Crystal record: Hf4Zr2C3N3 (Cm)

The starting structure is that of HfN (Fm-3m), with 1/3 of the Hf replaced by Zr and 1/2 of the N replaced by C in one ordered arrangement.

Structure relaxed by PBE in a DFT program. Relaxed separately: the machine-learned potential MACE-MPA-0.

Computing times, on virtual CPUs of a shared Intel Xeon (Granite Rapids) server
Method | k-points | One run
PBE | 9×9×9 | 3.4 min on 6 CPUs
r2SCAN | 9×9×9 | 74 s on 12 CPUs
MACE-MPA-0 | n/a | under 1 s on 1 CPU
One run is the wall time to compute the 12-atom cell from scratch, at fixed geometry with those k-points, plus any analysis of its bands, orbitals and charges, which differs between methods.

The density of states is a broadened average over interpolated bands, and can be 20% or more from the value at the Fermi level itself. The formation energy's elemental references include diamond-cubic C.

The crystal is monoclinic (Cm). Its primitive cell in POSCAR format:
Hf4Zr2C3N3
1.0
0 0 3.2699
0.0004 -5.6642 0
8.0007 2.8321 -1.6349
C N Zr Hf
3 3 2 4
Direct
0.9183 0.5824 0.8365
0.4177 0.0868 0.8353
0.2468 0.2454 0.4936
0.745 0.7466 0.4901
0.5866 0.9155 0.1733
0.0854 0.4228 0.1709
0.9979 0.9977 0.9958
0.3343 0.6667 0.6687
0.4979 0.4985 0.9958
0.8339 0.1684 0.6678
0.6682 0.3325 0.3364
0.1679 0.8366 0.3357

Method | Formation energy (eV/atom) | Volume per atom (Å³) | Bulk modulus (GPa) | Density of states within 0.4 eV of E_F (states/eV per atom)
PBE | −1.379 | 12.35 | n/a | 0.23
MACE-MPA-0 | −1.443 | 12.22 | 269 | n/a

It has no band gap in PBE, and the states at the Fermi level are mainly Hf d and Zr d.

At 0 K, MACE-MPA-0 finds no imaginary vibration in a supercell of 24 atoms.